Tetragonal BaNi9Si4 from first principles

The starting structure is that of SrCu9Sn4 (I4/mcm), with Cu replaced by Ni, Sn replaced by Si, and Sr replaced by Ba.

Method
VASP relaxed the atoms and the lattice in PBE, with PBE PAW potentials (Si, Ni_pv, Ba_sv_GW), a 520 eV cutoff, Gaussian smearing of 0.1 eV and 5×5×5 k-points along the computed cell's own vectors. The spins are collinear and spin–orbit coupling is left out, so no moment has an orbital part. An atom's moment is the part within a sphere round it, so the atoms' moments needn't add up to the cell's.

Computing times, on virtual CPUs of a shared server
Method | k-points | Work | Runs | Total CPU time
PBE (VASP) | 5×5×5 | 1 cell of 28 atoms, relaxed | 2 | 2.8 h
A total includes any relaxation, mostly from another method's geometry, and further runs for band edges, spin states, other properties or references, whose cells and meshes can differ.

The PBE formation energy is against the pure elements, each relaxed by the same method, and has no fitted corrections. In a test on known compounds, such values lay typically 0.05 eV per atom from measured enthalpies, and over 0.18 in one case of ten. It doesn't show whether the crystal is stable against other compounds.

Structure
The crystal is tetragonal (I4/mcm). Its 28-atom cell in fractional coordinates:
a, b, c = 8.041, 8.041, 8.041 Å; α, β, γ = 121.08°, 121.08°, 88.14°
Si 0.0546 0.5546 0.8416
Si 0.713 0.213 0.1584
Si 0.5546 0.713 0.5
Si 0.213 0.0546 0.5
Si 0.9454 0.4454 0.1584
Si 0.287 0.787 0.8416
Si 0.4454 0.287 0.5
Si 0.787 0.9454 0.5
Ni 0.4438 0.9438 0.7549
Ni 0.1889 0.6889 0.2451
Ni 0.9438 0.1889 0.5
Ni 0.6889 0.4438 0.5
Ni 0.5562 0.0562 0.2451
Ni 0.8111 0.3111 0.7549
Ni 0.0562 0.8111 0.5
Ni 0.3111 0.5562 0.5
Ni 0.0688 0.2058 0.2745
Ni 0.9312 0.7942 0.7255
Ni 0.5688 0.2942 0.863
Ni 0.4312 0.7058 0.137
Ni 0.7942 0.0688 0.863
Ni 0.2058 0.9312 0.137
Ni 0.7058 0.5688 0.2745
Ni 0.2942 0.4312 0.7255
Ni 0 0.5 0.5
Ni 0.5 0 0.5
Ba 0.75 0.75 0
Ba 0.25 0.25 0

Spin moments in μB, in the same order of atoms:
PBE: 0.00 0.00 0.00 0.00 0.00 0.00 0.00 0.00 0.00 0.00 0.00 0.00 0.00 0.00 0.00 0.00 0.00 0.00 0.00 0.00 0.00 0.00 0.00 0.00 0.00 0.00 0.00 0.00

Results
Net spin moment of the 28-atom cell: PBE gives 0.00 μB
Formation energy: PBE gives −0.456 eV/atom
Volume: PBE gives 12.91 Å³ per atom

In PBE the state given has no atom with a moment of 0.1 μB or more, and no gap or one of under 0.1 eV. Its spins started with sizes of 1.5 μB on Ni. The crystal was relaxed from a start with parallel spins. No antiparallel start was tried, and one might keep its moments. The relaxation kept the symmetry of the atoms and their starting spins. Any distortions of under 0.02 Å were then averaged out.